Computed properties of SnAg4In3 (P-6m2)

SnAg4In3 was modelled from AuAg4In3 (P-6m2; itself made from Ag by substitution) by replacing Au by Sn.

How was it computed?
Our DFT code relaxed the cell in r2SCAN, with our DFT code's soft PAW datasets, plane waves to 500 eV, Gaussian smearing of 0.1 eV. A copy was also relaxed with the hybrid HSE06 (our DFT code) and PBEsol (our DFT code).

Computing times, on virtual CPUs of a shared AMD EPYC server
Method | k-points | One run
r2SCAN (our DFT code) | 14×14×2 | 98 s on 1 CPU
r2SCAN (VASP) | 14×14×2 | not given
PBEsol (our DFT code) | 14×14×2 | 47 s on 1 CPU
MS-B86bl (VASP) | 14×14×2 | not given
r2SCAN+SOC (our DFT code) | 14×14×2 | 2 min on 2 CPUs
HSE06 (our DFT code) | 11×11×2 | 47 s on 8 CPUs
HSEsol (our DFT code) | 11×11×2 | 72 s on 8 CPUs
One run is the wall time to compute the 8-atom cell from scratch, at fixed geometry with those k-points, plus any analysis of its bands, orbitals and charges, which differs between methods.

HSE06 tends to make a metal's bands too wide and its moments too large, so a GGA is often nearer to measurement. The density of states is a broadened average over interpolated bands, and can be 20% or more from the value at the Fermi level itself.

Where are the atoms?
data_SnAg4In3
_symmetry_space_group_name_H-M 'P-6m2'
_symmetry_Int_Tables_number 187
_cell_length_a 3.216
_cell_length_b 3.216
_cell_length_c 19.186
_cell_angle_alpha 90
_cell_angle_beta 90
_cell_angle_gamma 120
loop_
_atom_site_label
_atom_site_fract_x
_atom_site_fract_y
_atom_site_fract_z
Ag1 0 0 0.3765
Ag2 0.3333 0.6667 0.2646
In1 0 0 0.1439
In2 0.6667 0.3333 0
Sn1 0.6667 0.3333 0.5

What does the calculation predict?
Property | r2SCAN | HSE06 | PBEsol
Formation energy (eV/atom) | 0.088 | 0.055 | 0.058
Volume per atom (Å³) | 21.49 | 21.70 | 20.74
Density of states at E_F (states/eV per atom) | 0.43 | 0.34 | 0.44
Highest phonon at Γ (cm⁻¹) | n/a | n/a | 158

It has no band gap in r2SCAN. It has none in HSE06 or HSEsol either. With 18×18×3 k-points in place of 14×14×2, r2SCAN gives a density of states at E_F of 0.36 states/eV per atom.

What is known of its stability?
At 0 K, PBEsol finds an imaginary vibration in a supercell of 400 atoms, which may only come from too few k-points. In r2SCAN it is unstable against its elements.